MgScS2 (R-3m)

MgScS2 was modelled from CaScS2 (R-3m) by replacing Ca by Mg.

How was it computed?
We optimised the atoms and lattice with plane-wave r2SCAN in our DFT code, keeping the symmetry. For comparison we relaxed it with the hybrid HSE06 (our DFT code) and PBEsol (our DFT code).

Computing times, on virtual CPUs of a shared AMD EPYC server
Method | k-points | One run
r2SCAN (our DFT code) | 12×12×12 | 30 s on 1 CPU
PBEsol (our DFT code) | 12×12×12 | 22 s on 1 CPU
SCAN (VASP) | 12×12×12 | not given
mBEEF (VASP) | 12×12×12 | not given
HSE06 (our DFT code) | 10×10×10 | 32 s on 6 CPUs
HSE12s (our DFT code) | 10×10×10 | 30 s on 6 CPUs
RPA@r2SCAN (VASP) | n/a | not given
One run is the wall time to compute the 4-atom cell from scratch, at fixed geometry with those k-points, plus any analysis of its bands, orbitals and charges, which differs between methods. The RPA's time for a cell covers about twenty starts of its program, on the primitive cell and several k-meshes, which count as one run.

The formation energy's elemental references include the S8 molecule. HSE06 tends to make a metal's bands too wide and its moments too large, so a GGA is often nearer to measurement. The density of states is a broadened average over interpolated bands, and can be 20% or more from the value at the Fermi level itself.

Where are the atoms?
The crystal is trigonal (R-3m). Its primitive cell in POSCAR format:
MgScS2
1.0
-1.8193 3.1512 0
1.8193 3.1512 0
-1.8193 -1.0504 -6.1695
S Mg Sc
2 1 1
Direct
0.2523 0.4954 0.2431
0.7477 0.5046 0.7569
0 0 0
0.5 0 0.5

What does the calculation predict?
Formation energy (eV/atom): r2SCAN gives −1.838, HSE06 gives −1.723, PBEsol gives −1.679
Volume per atom (Å³): r2SCAN gives 17.69, HSE06 gives 17.51, PBEsol gives 17.24
Bulk modulus (GPa): r2SCAN gives 90, HSE06 gives 92, PBEsol gives 91
Density of states at E_F (states/eV per atom): r2SCAN gives 0.43, HSE06 gives 0.33, PBEsol gives 0.42
Shear modulus (GPa): r2SCAN gives 59, HSE06 gives 59, PBEsol gives 57
Debye temperature from elasticity (K): r2SCAN gives 551, HSE06 gives 549, PBEsol gives 540

It has no band gap in r2SCAN, and the states at the Fermi level are mainly Sc d. It has none in HSE06 or HSE12s either.

What is known of its stability?
At 0 K, PBEsol finds no imaginary vibration at the zone centre. The RPA's numerical error is about 5 meV per atom in a crystal with a clear gap and 15 in one without, or at times three times that, so it doesn't resolve smaller differences. In RPA@r2SCAN (VASP), at the r2SCAN geometry, this crystal's formation energy from the elements is −1.878 eV/atom.